Relaxed structures: HfZrCo4

In HfZrCo4, every Co atom was replaced by Ni, Rh or W. Each began in the structure of HfZrCo4, and the atoms and the lattice relaxed within its symmetry.

HfZrCo4 (F-43m), relaxed in r2SCAN:
{"group": "F-43m", "cell": {"a": 6.82}, "sites": [["Co", "16e", 0.1255, 0.1255, 0.6255], ["Hf", "4a", 0, 0, 0], ["Zr", "4c", 0.25, 0.25, 0.25]]}

HfZrCo4 (F-43m), relaxed in PBEsol:
{"group": "F-43m", "cell": {"a": 6.786}, "sites": [["Co", "16e", 0.1254, 0.1254, 0.6254], ["Hf", "4a", 0, 0, 0], ["Zr", "4c", 0.25, 0.25, 0.25]]}

HfZrCo4 (F-43m), relaxed in HSE06:
{"group": "F-43m", "cell": {"a": 6.806}, "sites": [["Co", "16e", 0.1258, 0.1258, 0.6258], ["Hf", "4a", 0, 0, 0], ["Zr", "4c", 0.25, 0.25, 0.25]]}

HfZrNi4 (F-43m), relaxed in PBEsol:
{"group": "F-43m", "cell": {"a": 6.853}, "sites": [["Hf", "4a", 0, 0, 0], ["Ni", "16e", 0.1252, 0.1252, 0.6252], ["Zr", "4c", 0.25, 0.25, 0.25]]}

HfZrNi4 (F-43m), relaxed in HSE06:
{"group": "F-43m", "cell": {"a": 6.898}, "sites": [["Hf", "4a", 0, 0, 0], ["Ni", "16e", 0.1252, 0.1252, 0.6252], ["Zr", "4c", 0.25, 0.25, 0.25]]}

HfZrRh4 (F-43m), unstable to distortion according to a learned potential, relaxed in r2SCAN:
{"group": "F-43m", "cell": {"a": 7.307}, "sites": [["Hf", "4a", 0, 0, 0], ["Rh", "16e", 0.1253, 0.1253, 0.6253], ["Zr", "4c", 0.25, 0.25, 0.25]]}

HfZrRh4 (F-43m), unstable to distortion according to a learned potential, relaxed in PBEsol:
{"group": "F-43m", "cell": {"a": 7.264}, "sites": [["Hf", "4a", 0, 0, 0], ["Rh", "16e", 0.1252, 0.1252, 0.6252], ["Zr", "4c", 0.25, 0.25, 0.25]]}

HfZrRh4 (F-43m), unstable to distortion according to a learned potential, relaxed in HSE06:
{"group": "F-43m", "cell": {"a": 7.282}, "sites": [["Hf", "4a", 0, 0, 0], ["Rh", "16e", 0.1253, 0.1253, 0.6253], ["Zr", "4c", 0.25, 0.25, 0.25]]}

HfZrW4 (F-43m), relaxed in r2SCAN:
{"group": "F-43m", "cell": {"a": 7.608}, "sites": [["Hf", "4a", 0, 0, 0], ["W", "16e", 0.125, 0.125, 0.625], ["Zr", "4c", 0.25, 0.25, 0.25]]}

HfZrW4 (F-43m), relaxed in HSE06:
{"group": "F-43m", "cell": {"a": 7.6}, "sites": [["Hf", "4a", 0, 0, 0], ["W", "16e", 0.125, 0.125, 0.625], ["Zr", "4c", 0.25, 0.25, 0.25]]}

HfZrW4 (F-43m), held on the lattice of HfZrCo4, relaxed in r2SCAN:
{"group": "F-43m", "cell": {"a": 6.82}, "sites": [["Hf", "4a", 0, 0, 0], ["W", "16e", 0.125, 0.125, 0.625], ["Zr", "4c", 0.25, 0.25, 0.25]]}

HfZrW4 (F-43m), held on the lattice of HfZrCo4, relaxed in PBEsol:
{"group": "F-43m", "cell": {"a": 6.786}, "sites": [["Hf", "4a", 0, 0, 0], ["W", "16e", 0.125, 0.125, 0.625], ["Zr", "4c", 0.25, 0.25, 0.25]]}

HfZrW4 (F-43m), held on the lattice of HfZrCo4, relaxed in HSE06:
{"group": "F-43m", "cell": {"a": 6.806}, "sites": [["Hf", "4a", 0, 0, 0], ["W", "16e", 0.125, 0.125, 0.625], ["Zr", "4c", 0.25, 0.25, 0.25]]}
